Relaxed structures: Mg2Zn3Se2Te3

In Mg2Zn3Se2Te3, one Zn atom in 9 (site 1 of 3) was replaced by Al, Cu or In. All runs used one cell of 30 atoms, in which the atoms and the lattice relaxed.

Mg2Zn3Se2Te3 (Cm), relaxed in r2SCAN:
{"group": "Cm", "cell": {"a": 7.416, "b": 4.282, "c": 17.69, "beta": 98.05}, "sites": [["Mg", "2a", 0.096, 0, 0.2878], ["Mg", "2a", 0.1981, 0.5, 0.0947], ["Se", "2a", 0.0469, 0, 0.1411], ["Se", "2a", 0.1493, 0.5, 0.9476], ["Te", "2a", 0.2523, 0, 0.7567], ["Te", "2a", 0.3515, 0.5, 0.5545], ["Te", "2a", 0.4509, 0, 0.3523], ["Zn", "2a", 0.0009, 0.5, 0.5029], ["Zn", "2a", 0.3025, 0, 0.9074], ["Zn", "2a", 0.4017, 0.5, 0.7051]]}

Mg2Zn3Se2Te3 (Cm), relaxed in PBEsol:
{"group": "Cm", "cell": {"a": 7.369, "b": 4.255, "c": 17.609, "beta": 98.04}, "sites": [["Mg", "2a", 0.3023, 0, 0.9061], ["Mg", "2a", 0.4039, 0.5, 0.712], ["Se", "2a", 0.3512, 0, 0.0538], ["Se", "2a", 0.4533, 0.5, 0.8592], ["Te", "2a", 0.0485, 0.5, 0.6462], ["Te", "2a", 0.1484, 0, 0.445], ["Te", "2a", 0.2478, 0.5, 0.2436], ["Zn", "2a", 0.0983, 0, 0.2948], ["Zn", "2a", 0.1976, 0.5, 0.0931], ["Zn", "2a", 0.4988, 0, 0.4962]]}

Mg2Zn3Se2Te3 (Cm), relaxed in r2SCAN+D3(BJ)-ATM:
{"group": "Cm", "cell": {"a": 7.381, "b": 4.262, "c": 17.613, "beta": 98.04}, "sites": [["Mg", "2a", 0.302, 0, 0.9053], ["Mg", "2a", 0.404, 0.5, 0.7124], ["Se", "2a", 0.3507, 0, 0.0525], ["Se", "2a", 0.4532, 0.5, 0.8591], ["Te", "2a", 0.0491, 0.5, 0.6476], ["Te", "2a", 0.1485, 0, 0.4454], ["Te", "2a", 0.2477, 0.5, 0.2432], ["Zn", "2a", 0.0983, 0, 0.2949], ["Zn", "2a", 0.1974, 0.5, 0.0924], ["Zn", "2a", 0.4991, 0, 0.4971]]}

Mg2Zn3Se2Te3 (Cm), relaxed in HISS:
{"group": "Cm", "cell": {"a": 7.405, "b": 4.275, "c": 17.676, "beta": 98.04}, "sites": [["Mg", "2a", 0.3017, 0, 0.9052], ["Mg", "2a", 0.4041, 0.5, 0.7122], ["Se", "2a", 0.3507, 0, 0.0522], ["Se", "2a", 0.4529, 0.5, 0.8588], ["Te", "2a", 0.0493, 0.5, 0.6479], ["Te", "2a", 0.1486, 0, 0.4457], ["Te", "2a", 0.2478, 0.5, 0.2433], ["Zn", "2a", 0.0983, 0, 0.295], ["Zn", "2a", 0.1975, 0.5, 0.0926], ["Zn", "2a", 0.4991, 0, 0.4973]]}

Mg2Zn3Se2Te3 (started in Cm), relaxed in HSE06:
{"group": "R3m", "cell": {"a": 4.297, "c": 52.727}, "sites": [["Mg", "3a", 0, 0, 0.3016], ["Mg", "3a", 0, 0, 0.9041], ["Se", "3a", 0, 0, 0.3505], ["Se", "3a", 0, 0, 0.953], ["Te", "3a", 0, 0, 0.1486], ["Te", "3a", 0, 0, 0.5496], ["Te", "3a", 0, 0, 0.7477], ["Zn", "3a", 0, 0, 0.0983], ["Zn", "3a", 0, 0, 0.4993], ["Zn", "3a", 0, 0, 0.6973]]}

Al substituting for Zn (site 1 of 3) in Mg2Zn3Se2Te3 (Cm), 1 in 9, relaxed in r2SCAN:
30
Lattice="0.0221 7.4438 -0.0004 6.4576 -3.7028 -0.0004 -2.1583 -1.2461 -17.5791" pbc="T T T"
Se 4.305 -2.468 -16.65
Se 2.161 1.248 -16.646
Se 0.016 4.962 -16.65
Zn 0.005 0.003 -16.032
Zn 4.319 0.016 -16.032
Zn 2.173 3.733 -16.032
Te -0.003 -0.002 -13.319
Te 4.322 0.011 -13.317
Te 2.171 3.738 -13.317
Zn 2.16 -1.218 -12.466
Zn 0.025 2.48 -12.466
Zn 4.32 2.494 -12.465
Te 2.151 -1.235 -9.747
Te 0.007 2.48 -9.747
Te 4.331 2.501 -9.748
Zn 4.317 -2.458 -8.787
Al 2.177 1.257 -8.838
Zn 0.03 4.967 -8.787
Te 4.292 -2.476 -6.16
Te 2.146 1.239 -6.188
Te 0.002 4.955 -6.16
Mg -0.024 -0.014 -5.011
Mg 4.323 -0.001 -5.012
Mg 2.161 3.744 -5.012
Se -0.001 -0.001 -2.468
Se 4.299 0.013 -2.468
Se 2.161 3.717 -2.468
Mg 2.151 -1.24 -1.631
Mg 0.002 2.483 -1.631
Mg 4.323 2.496 -1.628

Al substituting for Zn (site 1 of 3) in Mg2Zn3Se2Te3 (Cm), 1 in 9, relaxed in PBEsol:
30
Lattice="0.021 7.394 -0.0016 6.4139 -3.6788 -0.0016 -2.1384 -1.2346 -17.5122" pbc="T T T"
Se 4.281 -2.449 -16.562
Se 2.151 1.242 -16.559
Se 0.02 4.932 -16.562
Zn 0.009 0.005 -15.957
Zn 4.294 0.018 -15.958
Zn 2.163 3.71 -15.958
Te 0.001 0 -13.27
Te 4.297 0.013 -13.269
Te 2.159 3.715 -13.269
Zn 2.15 -1.208 -12.42
Zn 0.029 2.466 -12.42
Zn 4.294 2.479 -12.421
Te 2.141 -1.237 -9.732
Te -0.001 2.472 -9.732
Te 4.316 2.492 -9.734
Zn 4.29 -2.44 -8.771
Al 2.166 1.251 -8.821
Zn 0.032 4.935 -8.771
Te 4.265 -2.459 -6.166
Te 2.132 1.231 -6.182
Te 0.003 4.923 -6.166
Mg -0.025 -0.014 -4.991
Mg 4.297 -0.002 -4.994
Mg 2.147 3.722 -4.994
Se -0.002 -0.001 -2.45
Se 4.269 0.012 -2.453
Se 2.145 3.691 -2.453
Mg 2.136 -1.233 -1.611
Mg 0 2.467 -1.611
Mg 4.293 2.478 -1.609

Al substituting for Zn (site 1 of 3) in Mg2Zn3Se2Te3 (Cm), 1 in 9, relaxed in r2SCAN+D3(BJ)-ATM:
30
Lattice="0.0232 7.4089 0.0003 6.4279 -3.6844 0.0003 -2.1516 -1.2422 -17.4917" pbc="T T T"
Se 4.283 -2.457 -16.562
Se 2.15 1.241 -16.558
Se 0.014 4.938 -16.562
Zn 0.003 0.002 -15.953
Zn 4.298 0.015 -15.952
Zn 2.162 3.714 -15.952
Te -0.006 -0.003 -13.254
Te 4.301 0.01 -13.251
Te 2.159 3.719 -13.251
Zn 2.148 -1.213 -12.403
Zn 0.024 2.467 -12.403
Zn 4.299 2.482 -12.402
Te 2.14 -1.231 -9.702
Te 0.004 2.469 -9.702
Te 4.313 2.49 -9.702
Al 2.167 1.251 -8.796
Zn 4.296 -2.446 -8.747
Zn 0.03 4.943 -8.747
Te 2.135 1.233 -6.158
Te 4.27 -2.465 -6.132
Te 0.001 4.93 -6.132
Mg -0.025 -0.015 -4.984
Mg 4.302 -0.001 -4.984
Mg 2.15 3.726 -4.984
Se -0.001 -0.001 -2.451
Se 4.279 0.014 -2.451
Se 2.151 3.699 -2.451
Mg 2.141 -1.235 -1.621
Mg 0.001 2.472 -1.621
Mg 4.304 2.485 -1.617

Al substituting for Zn (site 1 of 3) in Mg2Zn3Se2Te3 (Cm), 1 in 9, relaxed in HSE06:
30
Lattice="0.0087 7.4749 0.0007 6.4779 -3.7299 0.0007 -2.1651 -1.25 -17.6304" pbc="T T T"
Se 4.314 -2.488 -16.715
Se 2.16 1.247 -16.711
Se 0.002 4.98 -16.715
Zn -0.003 -0.002 -16.084
Zn 4.321 0.003 -16.081
Zn 2.163 3.74 -16.081
Te -0.008 -0.004 -13.355
Te 4.328 0.001 -13.352
Te 2.165 3.748 -13.352
Zn 2.16 -1.23 -12.493
Zn 0.015 2.486 -12.493
Zn 4.316 2.492 -12.491
Te 2.158 -1.237 -9.759
Te 0.008 2.487 -9.759
Te 4.322 2.495 -9.758
Al 2.169 1.252 -8.856
Zn 4.323 -2.482 -8.799
Zn 0.012 4.985 -8.799
Te 4.311 -2.491 -6.16
Te 2.155 1.244 -6.207
Te -0.001 4.979 -6.16
Mg -0.02 -0.011 -5.03
Mg 4.331 -0.006 -5.028
Mg 2.16 3.754 -5.028
Se 0.004 0.002 -2.484
Se 4.311 0.008 -2.483
Se 2.163 3.729 -2.483
Mg 2.159 -1.249 -1.649
Mg -0.003 2.494 -1.649
Mg 4.329 2.499 -1.645

Cu substituting for Zn (site 1 of 3) in Mg2Zn3Se2Te3 (Cm), 1 in 9, relaxed in r2SCAN:
30
Lattice="-0.0004 7.3656 0.0007 6.3786 -3.6831 0.0007 -2.129 -1.2292 -17.5761" pbc="T T T"
Se 4.25 -2.457 -16.655
Se 2.124 1.226 -16.655
Se -0.003 4.909 -16.655
Zn -0.003 -0.002 -15.939
Zn 4.25 -0.002 -15.938
Zn 2.124 3.682 -15.938
Te 0 0 -13.298
Te 4.247 0 -13.297
Te 2.124 3.678 -13.297
Zn 2.124 -1.235 -12.362
Zn -0.008 2.457 -12.362
Zn 4.254 2.456 -12.361
Te 2.124 -1.17 -9.739
Te 0.049 2.424 -9.739
Te 4.199 2.424 -9.738
Zn 4.25 -2.457 -8.844
Cu 2.124 1.226 -8.847
Zn -0.003 4.909 -8.844
Te 2.127 1.228 -6.275
Te 4.253 -2.455 -6.209
Te 0 4.911 -6.209
Mg 0.03 0.017 -5.057
Mg 4.222 0.017 -5.056
Mg 2.126 3.648 -5.056
Se -0.002 -0.001 -2.486
Se 4.252 -0.001 -2.485
Se 2.125 3.683 -2.485
Mg 2.125 -1.227 -1.658
Mg 0 2.454 -1.658
Mg 4.25 2.454 -1.658

Cu substituting for Zn (site 1 of 3) in Mg2Zn3Se2Te3 (Cm), 1 in 9, relaxed in PBEsol:
30
Lattice="-0.0005 7.3142 0.0011 6.334 -3.6576 0.0011 -2.1156 -1.2214 -17.503" pbc="T T T"
Se 4.219 -2.44 -16.559
Se 2.108 1.217 -16.56
Se -0.004 4.874 -16.559
Zn -0.004 -0.002 -15.858
Zn 4.219 -0.003 -15.857
Zn 2.107 3.655 -15.857
Te 0 0 -13.237
Te 4.216 0 -13.235
Te 2.108 3.651 -13.235
Zn 2.107 -1.228 -12.307
Zn -0.01 2.439 -12.307
Zn 4.224 2.439 -12.306
Te 2.108 -1.155 -9.704
Te 0.054 2.403 -9.704
Te 4.162 2.403 -9.703
Zn 4.219 -2.44 -8.833
Cu 2.107 1.217 -8.831
Zn -0.004 4.874 -8.833
Te 2.112 1.219 -6.293
Te 4.223 -2.438 -6.215
Te 0 4.876 -6.215
Mg 0.033 0.019 -5.039
Mg 4.189 0.019 -5.038
Mg 2.111 3.619 -5.038
Se -0.002 -0.001 -2.473
Se 4.222 -0.002 -2.472
Se 2.11 3.657 -2.472
Mg 2.11 -1.219 -1.632
Mg 0 2.436 -1.632
Mg 4.22 2.436 -1.631

Cu substituting for Zn (site 1 of 3) in Mg2Zn3Se2Te3 (Cm), 1 in 9, relaxed in r2SCAN+D3(BJ)-ATM:
30
Lattice="-0.0005 7.3293 0.0007 6.3471 -3.6651 0.0007 -2.1185 -1.2231 -17.5023" pbc="T T T"
Se 4.229 -2.445 -16.584
Se 2.113 1.22 -16.585
Se -0.003 4.885 -16.584
Zn -0.003 -0.001 -15.874
Zn 4.229 -0.002 -15.873
Zn 2.113 3.663 -15.873
Te 0 0 -13.244
Te 4.226 0 -13.244
Te 2.113 3.66 -13.244
Zn 2.113 -1.229 -12.31
Zn -0.008 2.445 -12.31
Zn 4.234 2.444 -12.309
Te 2.114 -1.164 -9.699
Te 0.049 2.412 -9.699
Te 4.178 2.412 -9.698
Zn 4.229 -2.445 -8.807
Cu 2.113 1.22 -8.811
Zn -0.003 4.885 -8.807
Te 2.116 1.222 -6.251
Te 4.232 -2.443 -6.184
Te 0 4.886 -6.184
Mg 0.03 0.017 -5.032
Mg 4.201 0.017 -5.031
Mg 2.115 3.629 -5.031
Se -0.002 -0.001 -2.474
Se 4.232 -0.001 -2.473
Se 2.115 3.665 -2.473
Mg 2.115 -1.221 -1.65
Mg 0 2.442 -1.65
Mg 4.229 2.442 -1.649

Cu substituting for Zn (site 1 of 3) in Mg2Zn3Se2Te3 (Cm), 1 in 9, relaxed in HSE06:
30
Lattice="0 7.3864 0.0001 6.3968 -3.6932 0.0001 -2.1325 -1.2312 -17.6533" pbc="T T T"
Se 4.265 -2.462 -16.746
Se 2.132 1.231 -16.746
Se 0 4.924 -16.746
Zn 0 0 -16.021
Zn 4.265 0 -16.022
Zn 2.132 3.694 -16.022
Te 0.003 0.002 -13.365
Te 4.261 0.002 -13.365
Te 2.132 3.689 -13.365
Zn 2.132 -1.238 -12.419
Zn -0.006 2.466 -12.419
Zn 4.27 2.465 -12.419
Te 2.132 -1.174 -9.781
Te 0.049 2.433 -9.781
Te 4.215 2.433 -9.781
Zn 4.264 -2.462 -8.864
Cu 2.132 1.231 -8.862
Zn 0 4.924 -8.864
Te 2.132 1.231 -6.279
Te 4.264 -2.462 -6.219
Te 0 4.924 -6.219
Mg 0.031 0.018 -5.072
Mg 4.233 0.018 -5.072
Mg 2.132 3.657 -5.072
Se -0.002 -0.001 -2.498
Se 4.266 -0.001 -2.498
Se 2.132 3.695 -2.498
Mg 2.132 -1.229 -1.675
Mg 0.002 2.461 -1.675
Mg 4.263 2.461 -1.675

In substituting for Zn (site 1 of 3) in Mg2Zn3Se2Te3 (Cm), 1 in 9, spin-polarized, relaxed in r2SCAN:
30
Lattice="0.0026 7.4557 -0.0048 6.4582 -3.7256 -0.0048 -2.1338 -1.2319 -17.7667" pbc="T T T"
Se 2.165 1.25 -16.862
Se 4.331 -2.478 -16.844
Se 0.019 4.99 -16.844
Zn 0.026 0.015 -16.16
Zn 4.32 0.015 -16.182
Zn 2.172 3.734 -16.182
Te 0.039 0.023 -13.508
Te 4.317 0.02 -13.52
Te 2.176 3.729 -13.52
Zn 4.348 2.51 -12.653
Zn 2.179 -1.246 -12.631
Zn 0.01 2.51 -12.631
Te 2.172 -1.354 -9.972
Te -0.087 2.558 -9.972
Te 4.448 2.568 -9.999
Zn 4.325 -2.473 -8.981
Zn 0.021 4.982 -8.981
In 2.192 1.266 -8.71
Te 4.296 -2.492 -6.314
Te -0.01 4.966 -6.314
Te 2.138 1.234 -5.762
Mg -0.116 -0.067 -5.02
Mg 4.4 -0.066 -5.032
Mg 2.143 3.844 -5.032
Se -0.042 -0.024 -2.451
Se 4.34 -0.025 -2.462
Se 2.148 3.771 -2.462
Mg 2.15 -1.218 -1.651
Mg 0.02 2.471 -1.651
Mg 4.28 2.471 -1.668

In substituting for Zn (site 1 of 3) in Mg2Zn3Se2Te3 (Cm), 1 in 9, spin-polarized, relaxed in PBEsol:
30
Lattice="0.0072 7.4126 -0.0044 6.4231 -3.7001 -0.0044 -2.1252 -1.227 -17.6526" pbc="T T T"
Se 4.304 -2.461 -16.708
Se 2.153 1.243 -16.728
Se 0.02 4.958 -16.708
Zn 0.025 0.015 -16.055
Zn 4.296 0.018 -16.073
Zn 2.163 3.712 -16.073
Te 0.037 0.021 -13.413
Te 4.295 0.021 -13.423
Te 2.166 3.709 -13.423
Zn 4.326 2.497 -12.569
Zn 2.167 -1.235 -12.55
Zn 0.013 2.494 -12.55
Te 2.154 -1.364 -9.909
Te -0.104 2.547 -9.909
Te 4.441 2.564 -9.93
Zn 4.298 -2.455 -8.914
Zn 0.023 4.95 -8.914
In 2.181 1.259 -8.715
Te 4.27 -2.476 -6.284
Te -0.009 4.936 -6.284
Te 2.125 1.227 -5.816
Mg -0.11 -0.064 -4.991
Mg 4.371 -0.06 -5.005
Mg 2.134 3.815 -5.005
Se -0.033 -0.019 -2.432
Se 4.313 -0.018 -2.445
Se 2.141 3.744 -2.445
Mg 2.141 -1.211 -1.625
Mg 0.022 2.46 -1.625
Mg 4.264 2.462 -1.644

In substituting for Zn (site 1 of 3) in Mg2Zn3Se2Te3 (Cm), 1 in 9, spin-polarized, relaxed in r2SCAN+D3(BJ)-ATM:
30
Lattice="0.0022 7.4179 -0.0045 6.4252 -3.707 -0.0045 -2.1241 -1.2264 -17.6929" pbc="T T T"
Se 4.308 -2.467 -16.773
Se 2.151 1.242 -16.79
Se 0.017 4.964 -16.773
Zn 0.024 0.014 -16.094
Zn 4.296 0.013 -16.118
Zn 2.16 3.714 -16.118
Te 0.036 0.021 -13.453
Te 4.294 0.018 -13.468
Te 2.163 3.71 -13.468
Zn 2.166 -1.239 -12.58
Zn 0.01 2.495 -12.58
Zn 4.321 2.494 -12.601
Te 4.413 2.548 -9.959
Te 2.159 -1.339 -9.935
Te -0.08 2.539 -9.935
Zn 4.302 -2.462 -8.952
Zn 0.019 4.956 -8.952
In 2.177 1.257 -8.652
Te 4.275 -2.479 -6.297
Te -0.009 4.942 -6.297
Te 2.129 1.229 -5.715
Mg -0.122 -0.071 -4.996
Mg 4.388 -0.07 -5.008
Mg 2.134 3.834 -5.008
Se -0.044 -0.025 -2.437
Se 4.322 -0.026 -2.448
Se 2.138 3.756 -2.448
Mg 4.255 2.457 -1.659
Mg 2.14 -1.208 -1.643
Mg 0.024 2.457 -1.643

In substituting for Zn (site 1 of 3) in Mg2Zn3Se2Te3 (Cm), 1 in 9, spin-polarized, relaxed in HISS:
30
Lattice="0.0019 7.4461 -0.0014 6.4495 -3.7214 -0.0014 -2.1447 -1.2383 -17.7352" pbc="T T T"
Se 4.311 -2.482 -16.812
Se 2.149 1.241 -16.83
Se 0.006 4.975 -16.812
Zn 0.012 0.007 -16.125
Zn 4.299 0.007 -16.143
Zn 2.156 3.72 -16.143
Te 0.022 0.013 -13.474
Te 4.294 0.013 -13.485
Te 2.158 3.713 -13.485
Zn 2.16 -1.257 -12.603
Zn -0.008 2.499 -12.603
Zn 4.326 2.497 -12.61
Te 4.432 2.559 -9.955
Te 2.157 -1.363 -9.947
Te -0.102 2.549 -9.947
Zn 4.307 -2.473 -8.948
Zn 0.012 4.967 -8.948
In 2.17 1.253 -8.728
Te 4.294 -2.485 -6.289
Te -0.005 4.962 -6.289
Te 2.143 1.237 -5.796
Mg -0.098 -0.056 -5.018
Mg 4.387 -0.057 -5.023
Mg 2.145 3.828 -5.023
Se -0.039 -0.022 -2.454
Se 4.332 -0.024 -2.458
Se 2.145 3.764 -2.458
Mg 4.275 2.468 -1.665
Mg 2.147 -1.218 -1.65
Mg 0.018 2.468 -1.65

In substituting for Zn (site 1 of 3) in Mg2Zn3Se2Te3 (Cm), 1 in 9, spin-polarized, relaxed in HSE06:
30
Lattice="0.0021 7.4853 -0.0022 6.4835 -3.7408 -0.0022 -2.153 -1.2431 -17.8101" pbc="T T T"
Se 4.336 -2.493 -16.896
Se 2.163 1.249 -16.914
Se 0.009 5.002 -16.896
Zn 0.015 0.009 -16.207
Zn 4.325 0.009 -16.225
Zn 2.17 3.741 -16.225
Te 0.026 0.015 -13.536
Te 4.319 0.015 -13.548
Te 2.173 3.733 -13.548
Zn 2.174 -1.262 -12.657
Zn -0.006 2.514 -12.657
Zn 4.353 2.513 -12.666
Te 2.17 -1.372 -9.984
Te -0.103 2.566 -9.984
Te 4.462 2.576 -9.995
Zn 4.332 -2.484 -8.972
Zn 0.015 4.994 -8.972
In 2.186 1.262 -8.761
Te 4.317 -2.499 -6.296
Te -0.005 4.988 -6.296
Te 2.154 1.243 -5.815
Mg -0.096 -0.056 -5.033
Mg 4.408 -0.056 -5.039
Mg 2.156 3.845 -5.039
Se -0.038 -0.022 -2.463
Se 4.353 -0.024 -2.468
Se 2.156 3.781 -2.468
Mg 2.157 -1.226 -1.666
Mg 0.017 2.481 -1.666
Mg 4.299 2.482 -1.682
